Relaxed structures: C31H16Br2N9

Hydrostatic pressure was applied to C31H16Br2N9. The atoms and the lattice relaxed at each pressure.

C31H16Br2N9 (P-1), relaxed in rVV10:
{"group": "P-1", "cell": {"a": 7.924, "b": 12.894, "c": 14.245, "alpha": 93.86, "beta": 97.98, "gamma": 105.94}, "sites": [["Br", "2i", 0.2676, 0.0715, 0.3473], ["Br", "2i", 0.3737, 0.4733, 0.6038], ["C", "2i", 0.0055, 0.6153, 0.8945], ["C", "2i", 0.024, 0.2049, 0.4933], ["C", "2i", 0.0342, 0.36, 0.0129], ["C", "2i", 0.0654, 0.888, 0.9077], ["C", "2i", 0.0856, 0.6468, 0.0679], ["C", "2i", 0.0903, 0.4184, 0.2812], ["C", "2i", 0.0964, 0.7605, 0.444], ["C", "2i", 0.1039, 0.125, 0.765], ["C", "2i", 0.1217, 0.3922, 0.1884], ["C", "2i", 0.1747, 0.5981, 0.8883], ["C", "2i", 0.2311, 0.8665, 0.9041], ["C", "2i", 0.2441, 0.6375, 0.522], ["C", "2i", 0.2549, 0.6293, 0.0617], ["C", "2i", 0.2579, 0.8358, 0.8109], ["C", "2i", 0.27, 0.1047, 0.7624], ["C", "2i", 0.286, 0.3714, 0.1807], ["C", "2i", 0.2948, 0.6051, 0.969], ["C", "2i", 0.3064, 0.0773, 0.6708], ["C", "2i", 0.3202, 0.9046, 0.0789], ["C", "2i", 0.3499, 0.6648, 0.2375], ["C", "2i", 0.356, 0.1402, 0.9386], ["C", "2i", 0.3567, 0.8743, 0.9865], ["C", "2i", 0.3805, 0.6375, 0.1446], ["C", "2i", 0.3888, 0.6176, 0.5765], ["C", "2i", 0.3935, 0.1116, 0.8463], ["C", "2i", 0.3959, 0.8251, 0.5381], ["C", "2i", 0.4401, 0.9105, 0.1594], ["C", "2i", 0.4481, 0.3751, 0.8584], ["C", "2i", 0.4579, 0.2977, 0.3887], ["C", "2i", 0.4583, 0.1928, 0.4065], ["C", "2i", 0.4764, 0.1476, 0.0194], ["H", "2i", 0.0279, 0.6851, 0.3976], ["H", "2i", 0.0468, 0.8712, 0.5518], ["H", "2i", 0.051, 0.6655, 0.1373], ["H", "2i", 0.0729, 0.2678, 0.4474], ["H", "2i", 0.1253, 0.5741, 0.4897], ["H", "2i", 0.1383, 0.1917, 0.5387], ["H", "2i", 0.1502, 0.8223, 0.3985], ["H", "2i", 0.1626, 0.3474, 0.0063], ["H", "2i", 0.1959, 0.9232, 0.085], ["H", "2i", 0.2094, 0.5796, 0.819], ["H", "2i", 0.2293, 0.1558, 0.9447], ["H", "2i", 0.343, 0.3124, 0.3472], ["H", "2i", 0.3882, 0.9052, 0.5226], ["H", "2i", 0.4084, 0.932, 0.2288], ["H", "2i", 0.4229, 0.5923, 0.9623], ["H", "2i", 0.4453, 0.1704, 0.0886], ["N", "2i", 0.0347, 0.8594, 0.2343], ["N", "2i", 0.0654, 0.4402, 0.3582], ["N", "2i", 0.0723, 0.0952, 0.0924], ["N", "2i", 0.2524, 0.7401, 0.5034], ["N", "2i", 0.2712, 0.8105, 0.7325], ["N", "2i", 0.3035, 0.3816, 0.8572], ["N", "2i", 0.3336, 0.6885, 0.3157], ["N", "2i", 0.3358, 0.055, 0.595], ["N", "2i", 0.4208, 0.3532, 0.1739]]}
